Relaxed structures: NbS2H

Superlattices of NbS2H and NbSe2H were built with (0001) interfaces. Each has n planes of S and then n of Se, and n was varied. Indices refer to the conventional cell of the ordered crystal (R3m). Each stands free: its atoms and lattice relaxed, so the two kinds of layer share one in-plane lattice. The two pure crystals are given unstrained, in the same structure.

NbS2H (R3m), relaxed in LDA (GPAW):
{"group": "R3m", "cell": {"a": 3.277, "c": 18.182}, "sites": [["H", "3a", 0, 0, 0.3329], ["Nb", "3a", 0, 0, 0.0003], ["S", "3a", 0, 0, 0.5776], ["S", "3a", 0, 0, 0.756]]}

NbS2H (R3m), relaxed in SCAN+rVV10 (VASP):
{"group": "R3m", "cell": {"a": 3.324, "c": 19.035}, "sites": [["H", "3a", 0, 0, 0.6667], ["Nb", "3a", 0, 0, 0.9999], ["S", "3a", 0, 0, 0.2477], ["S", "3a", 0, 0, 0.4189]]}

NbS2H (R3m), relaxed in rev-vdW-DF2 (CP2K):
{"group": "R3m", "cell": {"a": 3.325, "c": 18.618}, "sites": [["H", "3a", 0, 0, 0.3332], ["Nb", "3a", 0, 0, 0.0001], ["S", "3a", 0, 0, 0.5782], ["S", "3a", 0, 0, 0.7551]]}

NbSeSH (R3m), 1 + 1 superlattice, relaxed in rVV10 (our DFT code):
{"group": "R3m", "cell": {"a": 3.42, "c": 19.376}, "sites": [["H", "3a", 0, 0, 0.3326], ["Nb", "3a", 0, 0, 0.0038], ["S", "3a", 0, 0, 0.7539], ["Se", "3a", 0, 0, 0.5764]]}

NbSeSH (R3m), 1 + 1 superlattice, relaxed in LDA (GPAW):
{"group": "R3m", "cell": {"a": 3.322, "c": 18.643}, "sites": [["H", "3a", 0, 0, 0.6682], ["Nb", "3a", 0, 0, 0.996], ["S", "3a", 0, 0, 0.2443], ["Se", "3a", 0, 0, 0.4248]]}

NbSeSH (R3m), 1 + 1 superlattice, relaxed in SCAN+rVV10 (VASP):
{"group": "R3m", "cell": {"a": 3.371, "c": 19.472}, "sites": [["H", "3a", 0, 0, 0.3326], ["Nb", "3a", 0, 0, 0.0035], ["S", "3a", 0, 0, 0.7521], ["Se", "3a", 0, 0, 0.5785]]}

NbSeSH (R3m), 1 + 1 superlattice, relaxed in HSE06+D3(BJ) (our DFT code):
{"group": "R3m", "cell": {"a": 3.321, "c": 18.465}, "sites": [["H", "3a", 0, 0, 0.3323], ["Nb", "3a", 0, 0, 0.0038], ["S", "3a", 0, 0, 0.7563], ["Se", "3a", 0, 0, 0.5744]]}

NbSeSH (R3m), 1 + 1 superlattice, relaxed in rev-vdW-DF2 (CP2K):
{"group": "R3m", "cell": {"a": 3.377, "c": 19.253}, "sites": [["H", "3a", 0, 0, 0.3329], ["Nb", "3a", 0, 0, 0.0037], ["S", "3a", 0, 0, 0.7539], ["Se", "3a", 0, 0, 0.5762]]}

NbSeSH (R3m), 2 + 2 superlattice, relaxed in r2SCAN+D3(BJ) (our DFT code):
{"group": "R3m", "cell": {"a": 3.37, "c": 38.684}, "sites": [["H", "3a", 0, 0, 0.1664], ["H", "3a", 0, 0, 0.6668], ["Nb", "3a", 0, 0, 0.0003], ["Nb", "3a", 0, 0, 0.4998], ["S", "3a", 0, 0, 0.2917], ["S", "3a", 0, 0, 0.3754], ["Se", "3a", 0, 0, 0.7875], ["Se", "3a", 0, 0, 0.8787]]}

NbSeSH (R3m), 2 + 2 superlattice, relaxed in rVV10 (our DFT code):
{"group": "R3m", "cell": {"a": 3.419, "c": 38.915}, "sites": [["H", "3a", 0, 0, 0.3332], ["H", "3a", 0, 0, 0.8337], ["Nb", "3a", 0, 0, 0.5002], ["Nb", "3a", 0, 0, 0.9997], ["S", "3a", 0, 0, 0.6242], ["S", "3a", 0, 0, 0.7086], ["Se", "3a", 0, 0, 0.1206], ["Se", "3a", 0, 0, 0.2131]]}

NbSeSH (R3m), 2 + 2 superlattice, relaxed in HSE06+D3(BJ) (our DFT code):
{"group": "R3m", "cell": {"a": 3.32, "c": 37.094}, "sites": [["H", "3a", 0, 0, 0.1662], ["H", "3a", 0, 0, 0.6668], ["Nb", "3a", 0, 0, 0.0004], ["Nb", "3a", 0, 0, 0.4998], ["S", "3a", 0, 0, 0.2903], ["S", "3a", 0, 0, 0.377], ["Se", "3a", 0, 0, 0.7858], ["Se", "3a", 0, 0, 0.8804]]}

NbSeSH (P3m1), 3 + 3 superlattice, relaxed in rVV10 (our DFT code):
{"group": "P3m1", "cell": {"a": 3.42, "c": 19.445}, "sites": [["H", "1a", 0, 0, 0.3293], ["H", "1b", "1/3", "2/3", 0.9967], ["H", "1c", "2/3", "1/3", 0.6729], ["Nb", "1a", 0, 0, 0.9969], ["Nb", "1b", "1/3", "2/3", 0.6774], ["Nb", "1c", "2/3", "1/3", 0.3297], ["S", "1a", 0, 0, 0.7605], ["S", "1c", "2/3", "1/3", 0.0814], ["S", "1c", "2/3", "1/3", 0.9124], ["Se", "1a", 0, 0, 0.5836], ["Se", "1b", "1/3", "2/3", 0.2371], ["Se", "1b", "1/3", "2/3", 0.4222]]}

NbSeSH (P3m1), 3 + 3 superlattice, relaxed in HSE06+D3(BJ) (our DFT code):
{"group": "P3m1", "cell": {"a": 3.321, "c": 18.53}, "sites": [["H", "1a", 0, 0, 0.3298], ["H", "1b", "1/3", "2/3", 0.9971], ["H", "1c", "2/3", "1/3", 0.6714], ["Nb", "1a", 0, 0, 0.9976], ["Nb", "1b", "1/3", "2/3", 0.6762], ["Nb", "1c", "2/3", "1/3", 0.3304], ["S", "1a", 0, 0, 0.7617], ["S", "1c", "2/3", "1/3", 0.0843], ["S", "1c", "2/3", "1/3", 0.9107], ["Se", "1a", 0, 0, 0.5804], ["Se", "1b", "1/3", "2/3", 0.2357], ["Se", "1b", "1/3", "2/3", 0.4249]]}

NbSe2H (R3m), relaxed in LDA (GPAW):
{"group": "R3m", "cell": {"a": 3.367, "c": 19.31}, "sites": [["H", "3a", 0, 0, 0.667], ["Nb", "3a", 0, 0, 0.9998], ["Se", "3a", 0, 0, 0.243], ["Se", "3a", 0, 0, 0.4235]]}

NbSe2H (R3m), relaxed in SCAN+rVV10 (VASP):
{"group": "R3m", "cell": {"a": 3.418, "c": 20.101}, "sites": [["H", "3a", 0, 0, 0.3332], ["Nb", "3a", 0, 0, 0.0001], ["Se", "3a", 0, 0, 0.5795], ["Se", "3a", 0, 0, 0.7538]]}

NbSe2H (R3m), relaxed in HSE06+D3(BJ) (our DFT code):
{"group": "R3m", "cell": {"a": 3.364, "c": 19.047}, "sites": [["H", "3a", 0, 0, 0.333], ["Nb", "3a", 0, 0, 0.0002], ["Se", "3a", 0, 0, 0.5753], ["Se", "3a", 0, 0, 0.7581]]}
